CsKAu2Cl8 (C2)

CsKAu2Cl8 was modelled from RbAuCl4 (C2/c) by replacing Rb by K, then making a 1 + 1 superlattice of K and Cs (001) planes.

Structure relaxed by HSE06 in the program VASP. Relaxed separately: r2SCAN (VASP) and the machine-learned potential PET-OMAD-S+D3(BJ).

Computing times, on virtual CPUs of a shared Intel Xeon server
Method | k-points | One run
HSE06 (VASP) | 2×2×2 | 5 min on 6 CPUs
r2SCAN (VASP) | 4×4×3 | 4.1 min on 2 CPUs
MN15-L (VASP) | 4×4×3 | 17 min on 6 CPUs
LAK (VASP) | 4×4×3 | 6.5 min on 2 CPUs
DD-PBE0 (VASP) | 3×3×2 | 4.1 min on 16 CPUs
PET-OMAD-S+D3(BJ) | n/a | under 1 s on 1 CPU
One run is the wall time to compute the 12-atom cell from scratch, at fixed geometry with those k-points, plus any analysis of its bands, orbitals and charges, which differs between methods. One run of DD-PBE0 (VASP) leaves out the run for its permittivity. Semilocal runs correct the energies, forces and stresses of HSE06 (VASP) for a coarse k-mesh, and a single run's time leaves them out.

The HSE06 k-mesh is coarse, which can put its gap about 0.1 eV off.

The crystal is monoclinic (C2). Its primitive cell in extended XYZ format, in Å:
12
Lattice="2.5169 -5.3803 0 -7.0267 -0.0083 0.0201 1.9163 0.8965 -10.257" pbc="T T T"
Cl -3.32 -3.161 -5.909
Cl 0.682 -1.374 -4.615
Cl 2.919 -3.521 -9.456
Cl -5.451 -0.964 -0.493
Cl -0.189 -3.14 -8.658
Cl -2.332 -1.278 -1.372
Cl -1.621 -0.531 -6.707
Cl -1.076 -3.969 -3.736
Cs 2.395 -3.872 -2.564
K 2.053 -0.644 -7.693
Au -1.331 -2.262 -5.242
Au 0.954 -4.472 -10.124

Au has 4 Cl at 2.28 to 2.29 Å.

Band gap (eV): HSE06 gives 3.37, r2SCAN gives 2.19
Formation energy (eV/atom): HSE06 gives −0.996, r2SCAN gives −1.126, PET-OMAD-S+D3(BJ) gives −1.039
Volume per atom (Å³): HSE06 gives 32.31, r2SCAN gives 30.23, PET-OMAD-S+D3(BJ) gives 26.88
Bulk modulus (GPa): PET-OMAD-S+D3(BJ) gives 15

In HSE06 the gap is nearly direct; the conduction edge is mainly Cl p and Au d. The hybrid DD-PBE0 in the program VASP disagrees on the band gap, giving 4.72 eV.

At 0 K, PET-OMAD-S+D3(BJ) finds no imaginary vibration in a supercell of 48 atoms.